Tetragonal Fe2Co6PdPtNi6 from first principles

This crystal was modelled from FeCo3PtNi3 (P4mm; itself made from Ni3Fe by substitution) by replacing 50% of the Pt by Pd in an ordered pattern.

The geometry is from PBE (Quantum ESPRESSO, 45 Ry cutoff) under symmetry constraints. Values from the machine-learned potential MACE-MPA-0 follow a separate relaxation.

Computing times, on virtual CPUs of a shared server
Method | k-points | One run
PBE (Quantum ESPRESSO) | 6×6×6 | 11 min on 16 CPUs
MACE-MPA-0 | n/a | 1.2 s on 1 CPU
One run is the wall time to compute the 16-atom cell from scratch, at fixed geometry with those k-points, plus any analysis of its bands, orbitals and charges, which differs between methods.

The density of states is a broadened average over interpolated bands, and can be 20% or more from the value at the Fermi level itself. The spins were started parallel, and another order may lie lower.

The crystal is tetragonal (I4mm). Its primitive cell in POSCAR format:
Fe2Co6PdPtNi6
1.0
0 0 5.1075
0 -5.1075 0
7.1505 2.5538 -2.5538
Fe Co Ni Pd Pt
2 6 6 1 1
Direct
0.2495 0.2495 0.4991
0.7502 0.7502 0.5005
0.0025 0.5025 0.005
0.5025 0.0025 0.005
0.8772 0.8772 0.2563
0.3791 0.3791 0.2563
0.3791 0.8772 0.2563
0.8772 0.3791 0.2563
0.2502 0.7502 0.5004
0.7502 0.2502 0.5004
0.1209 0.1209 0.7408
0.6199 0.6199 0.7408
0.6199 0.1209 0.7408
0.1209 0.6199 0.7408
0.0002 0.0002 0.0004
0.5004 0.5004 0.0008

At 0 K, MACE-MPA-0 finds no imaginary vibration in a supercell of 64 atoms.

Property | PBE | MACE-MPA-0
Formation energy (eV/atom) | −0.023 | −0.013
Spin moment per atom (μB) | 1.31 | n/a
Volume per atom (Å³) | 11.66 | 11.76
Bulk modulus (GPa) | n/a | 195
Density of states within 0.4 eV of E_F (states/eV per atom) | 1.07 | n/a

It has no band gap in PBE, and the states at the Fermi level are mainly Co d and Ni d. Local-orbital PBE in the program CP2K has no result, as it didn't converge within the allowed steps.